Mg5Cd3S8 (P-4)

The starting structure is that of Cd3ZnS4 (P-43m), with half of the Cd replaced by Mg and Zn replaced by Mg in one ordered arrangement.

Structure relaxed by PBEsol in the program VASP. Also run on that structure: the hybrid HSE06@PBE (GPAW) and GLLB-SC (GPAW). Relaxed separately: the machine-learned potential SevenNet-0.

Computing times, on virtual CPUs of a shared server
Method | k-points | One run
PBEsol (VASP) | 4×4×2 | not given
GLLB-SC (GPAW) | 4×4×2 | 6.7 min on 2 CPUs
HSE06@PBE (GPAW) | 2×2×1 | 1.8 min on 4 CPUs
SevenNet-0 | n/a | under 1 s on 1 CPU
One run is the wall time to compute the 16-atom cell from scratch, at fixed geometry with those k-points, plus any analysis of its bands, orbitals and charges, which differs between methods.

The formation energy's elemental references include the S8 molecule.

Tetragonal, P-4 (No. 81), with a = 5.710 Å, c = 11.444 Å
Mg 1a (0, 0, 0), 2g (1/2, 0, 0.2521), 1b (0, 0, 1/2), 1d (1/2, 1/2, 1/2)
S 4h (0.257, 0.243, 0.3793), 4h (0.750, 0.238, 0.1263)
Cd 1c (1/2, 1/2, 0), 2g (0, 1/2, 0.2532)

Mg has 4 S at 2.44 to 2.45 Å; Cd has 4 S at 2.52 to 2.53 Å.

Property | Method and value
Band gap (eV) | PBEsol gives 2.36, HSE06@PBE gives 3.48, GLLB-SC gives 4.54
Formation energy (eV/atom) | PBEsol gives −1.116, SevenNet-0 gives −1.125
Volume per atom (Å³) | PBEsol gives 23.32, SevenNet-0 gives 24.21
Bulk modulus (GPa) | SevenNet-0 gives 54
Harmonic-mean electron mass (m_e) | PBEsol gives 0.223, GLLB-SC gives 0.290
Harmonic-mean hole mass (m_e) | PBEsol gives 0.55, GLLB-SC gives 0.69

In PBEsol the gap is direct; the valence edge is mainly S p; the conduction edge is mainly S s and Cd s.

At 0 K, SevenNet-0 finds no imaginary vibration in a supercell of 64 atoms.